Crystal record: V2RhPt3 (Pmm2)

The starting structure is a calculated one from the Open Quantum Materials Database.

We optimised the atoms and lattice with plane-wave r2SCAN in our DFT code, keeping the symmetry. We then ran the hybrid HSE06 (our DFT code) on the result. For comparison we relaxed it with PBEsol (our DFT code) and the machine-learned potential PET-OMat-S.

Computing times, on virtual CPUs of a shared AMD EPYC server
Method | k-points | One run
r2SCAN (our DFT code) | 14×10×5 | 1.9 min on 1 CPU
r2SCAN (VASP) | 14×10×5 | not given
PBEsol (our DFT code) | 14×10×5 | 66 s on 1 CPU
r2SCAN+SOC (our DFT code) | 14×10×5 | 2.3 min on 2 CPUs
HSE06 (our DFT code) | 13×10×5 | 85 s on 8 CPUs
HISS (our DFT code) | 13×10×5 | 92 s on 8 CPUs
PET-OMat-S | n/a | under 1 s on 1 CPU
One run is the wall time to compute the 6-atom cell from scratch, at fixed geometry with those k-points, plus any analysis of its bands, orbitals and charges, which differs between methods.

HSE06 tends to make a metal's bands too wide and its moments too large, so a GGA is often nearer to measurement. The density of states is a broadened average over interpolated bands, and can be 20% or more from the value at the Fermi level itself.

Property | r2SCAN | HSE06 | PBEsol | PET-OMat-S
Formation energy (eV/atom) | −0.542 | n/a | −0.515 | −0.503
Volume per atom (Å³) | 14.19 | n/a | 13.96 | 14.47
Bulk modulus (GPa) | n/a | n/a | 276 | 230
Density of states at E_F (states/eV per atom) | 0.74 | 0.56 | 0.80 | n/a
Shear modulus (GPa) | n/a | n/a | 124 | 100
Debye temperature from elasticity (K) | n/a | n/a | 388 | 352
Highest phonon at Γ (cm⁻¹) | n/a | n/a | 244 | 229

It has no band gap in r2SCAN, and the states at the Fermi level are mainly V d and Pt d. It has none in HSE06 or HISS either.

At 0 K, PBEsol finds no imaginary vibration at the zone centre.

The crystal is orthorhombic (Pmm2). Its primitive cell in POSCAR format:
V2RhPt3
1.0
2.7173 0 0
0 3.7278 0
0 0 8.407
V Rh Pt
2 1 3
Direct
0 0 0
0.5 0.5 0.4883
0 0 0.337
0 0 0.6541
0.5 0.5 0.1623
0.5 0.5 0.8396